Computed properties of CsLaZr2O6 (Pmm2)

This crystal was built from KLaZr2O6 (Pmm2; itself made from BaTiO3 by substitution) by replacing K by Cs.

Method
We optimised the atoms and lattice with plane-wave PBEsol in VASP, keeping the symmetry. We then ran the hybrid HSE06@PBE (GPAW) on the result. For comparison we relaxed it with the machine-learned potential MACE-MPA-0.

Computing times, on virtual CPUs of a shared server
Method | k-points | One run
PBEsol (VASP) | 7×3×6 | not given
HSE06@PBE (GPAW) | 4×2×4 | 6.5 min on 4 CPUs
MACE-MPA-0 | n/a | under 1 s on 1 CPU
One run is the wall time to compute the 10-atom cell from scratch, at fixed geometry with those k-points, plus any analysis of its bands, orbitals and charges, which differs between methods.

Structure
The crystal is orthorhombic (Pmm2). Its primitive cell in JSON:
{"lattice_angstrom": [[4.1422, 0.0, 0.0], [0.0, 8.3168, 0.0], [0.0, 0.0, 4.2015]], "species": ["O", "O", "O", "O", "O", "O", "Cs", "Zr", "Zr", "La"], "fractional": [[0.5, 0.7124, 0.9434], [0.0, 0.0, 0.9334], [0.0, 0.714, 0.435], [0.5, 0.2876, 0.9434], [0.0, 0.5, 0.9782], [0.0, 0.286, 0.435], [0.5, 0.0, 0.426], [0.0, 0.7492, 0.9155], [0.0, 0.2508, 0.9155], [0.5, 0.5, 0.3546]]}

La has 8 O at 2.47 to 2.75 Å.

Stability
At 0 K, MACE-MPA-0 finds it unstable, with imaginary vibration in a supercell of 40 atoms (down to 57i cm⁻¹).

Properties
Method | Band gap (eV) | Formation energy (eV/atom) | Volume per atom (Å³) | Bulk modulus (GPa)
PBEsol | 3.06 | −3.262 | 14.47 | n/a
HSE06@PBE | 5.10 | n/a | n/a | n/a
MACE-MPA-0 | n/a | −3.249 | 15.29 | 117

In PBEsol the gap is indirect; the valence edge is mainly O p; the conduction edge is mainly Zr d.